Relaxed structures from a DFT study of SnO2 (P42/mnm)

They can include metastable forms, forms that only their symmetry keeps from distorting, and reference structures, such as a clean host or a free molecule. Many lattices were held, and may come from another functional.

The perfect crystal (SnO2), relaxed in r2SCAN with the lattice free:
{"group": "P4_2/mnm", "cell": {"a": 4.765, "c": 3.207}, "sites": [["O", "4f", 0.1942, 0.8058, 0.5], ["Sn", "2a", 0, 0, 0]]}
